Computed properties of LaSc2Ga3 (P4/mmm)

This crystal was derived from LaSc2In3 (P4/mmm) by replacing In by Ga.

Method
Structure relaxed by r2SCAN in our DFT code. Relaxed separately: the hybrid HSE06 (our DFT code), PBEsol (our DFT code) and the machine-learned potential PET-OMAD-S.

Computing times, on virtual CPUs of a shared Intel Xeon server
Method | k-points | One run
r2SCAN (our DFT code) | 11×11×4 | 66 s on 1 CPU
r2SCAN (GPAW) | 11×11×4 | not given
PBEsol (our DFT code) | 11×11×4 | 42 s on 1 CPU
r2SCAN+D3(BJ)-ATM (our DFT code) | 11×11×4 | 43 s on 1 CPU
HSE06 (our DFT code) | 9×9×3 | 52 s on 4 CPUs
HISS (our DFT code) | 9×9×3 | 56 s on 4 CPUs
PET-OMAD-S | n/a | under 1 s on 1 CPU
One run is the wall time to compute the 6-atom cell from scratch, at fixed geometry with those k-points, plus any analysis of its bands, orbitals and charges, which differs between methods.

HSE06 tends to make a metal's bands too wide and its moments too large, so a GGA is often nearer to measurement. The density of states is a broadened average over interpolated bands, and can be 20% or more from the value at the Fermi level itself.

Structure
The crystal is tetragonal, P4/mmm (No. 123), with a = 3.468 Å, c = 10.533 Å. Its sites are Sc 2g (0, 0, 0.3481); Ga 1d (1/2, 1/2, 1/2), 2h (1/2, 1/2, 0.2024); La 1a (0, 0, 0).

Properties
Property | r2SCAN | HSE06 | PBEsol | PET-OMAD-S
Formation energy (eV/atom) | −0.643 | −0.633 | −0.617 | −0.625
Volume per atom (Å³) | 21.12 | 21.27 | 20.41 | 20.29
Bulk modulus (GPa) | n/a | 71 | 75 | 71
Density of states at E_F (states/eV per atom) | 0.45 | 0.36 | 0.50 | n/a
Shear modulus (GPa) | n/a | 42 | 38 | 28
Highest phonon at Γ (cm⁻¹) | 230 | 227 | 228 | 214

It has no band gap in r2SCAN. It has none in HSE06 or HISS either.

Stability
At 0 K, r2SCAN finds no imaginary vibration at the zone centre.